Relaxed structures: Pb3Sn2Se2Te3

A uniaxial stress strained Pb3Sn2Se2Te3 along [110]. Positive strain is tensile. The atoms and the rest of the lattice relaxed, so that the only stress is the imposed one.

Pb3Sn2Se2Te3 (I4mm), -3% uniaxial strain along [110], relaxed in PBE (VASP):
{"group": "Fmm2", "cell": {"a": 6.181, "b": 6.374, "c": 32.436}, "sites": [["Pb", "4a", 0, 0, 0.1093], ["Pb", "4a", 0, 0, 0.3073], ["Pb", "4a", 0, 0, 0.9016], ["Se", "4a", 0, 0, 0.1996], ["Se", "4a", 0, 0, 0.3987], ["Sn", "4a", 0, 0, 0.4993], ["Sn", "4a", 0, 0, 0.6999], ["Te", "4a", 0, 0, 0.5938], ["Te", "4a", 0, 0, 0.7932], ["Te", "4a", 0, 0, 0.9974]]}

Pb3Sn2Se2Te3 (I4mm), -1.5% uniaxial strain along [110], relaxed in PBE (VASP):
{"group": "Fmm2", "cell": {"a": 6.277, "b": 6.374, "c": 32.276}, "sites": [["Pb", "4a", 0, 0, 0.1085], ["Pb", "4a", 0, 0, 0.3063], ["Pb", "4a", 0, 0, 0.9015], ["Se", "4a", 0, 0, 0.1996], ["Se", "4a", 0, 0, 0.3984], ["Sn", "4a", 0, 0, 0.4993], ["Sn", "4a", 0, 0, 0.7], ["Te", "4a", 0, 0, 0.5946], ["Te", "4a", 0, 0, 0.794], ["Te", "4a", 0, 0, 0.9978]]}

Pb3Sn2Se2Te3 (I4mm), +1.5% uniaxial strain along [110], relaxed in PBE (VASP):
{"group": "Fmm2", "cell": {"a": 6.37, "b": 6.468, "c": 32.084}, "sites": [["Pb", "4a", 0, 0, 0.0986], ["Pb", "4a", 0, 0, 0.695], ["Pb", "4a", 0, 0, 0.8923], ["Se", "4a", 0, 0, 0.6018], ["Se", "4a", 0, 0, 0.8004], ["Sn", "4a", 0, 0, 0.2999], ["Sn", "4a", 0, 0, 0.5008], ["Te", "4a", 0, 0, 0.0016], ["Te", "4a", 0, 0, 0.2051], ["Te", "4a", 0, 0, 0.4045]]}

Pb3Sn2Se2Te3 (I4mm), +3% uniaxial strain along [110], relaxed in PBE (VASP):
{"group": "Fmm2", "cell": {"a": 6.365, "b": 6.564, "c": 32.024}, "sites": [["Pb", "4a", 0, 0, 0.0986], ["Pb", "4a", 0, 0, 0.6953], ["Pb", "4a", 0, 0, 0.8925], ["Se", "4a", 0, 0, 0.6019], ["Se", "4a", 0, 0, 0.8004], ["Sn", "4a", 0, 0, 0.2999], ["Sn", "4a", 0, 0, 0.5009], ["Te", "4a", 0, 0, 0.0015], ["Te", "4a", 0, 0, 0.2048], ["Te", "4a", 0, 0, 0.4043]]}

Pb3Sn2Se2Te3 (I4mm), +3% uniaxial strain along [110], other dimensions held, relaxed in PBE (VASP):
{"group": "Fmm2", "cell": {"a": 6.373, "b": 6.564, "c": 32.169}, "sites": [["Pb", "4a", 0, 0, 0.0985], ["Pb", "4a", 0, 0, 0.6948], ["Pb", "4a", 0, 0, 0.8922], ["Se", "4a", 0, 0, 0.6022], ["Se", "4a", 0, 0, 0.8008], ["Sn", "4a", 0, 0, 0.2996], ["Sn", "4a", 0, 0, 0.5003], ["Te", "4a", 0, 0, 0.0018], ["Te", "4a", 0, 0, 0.2052], ["Te", "4a", 0, 0, 0.4045]]}
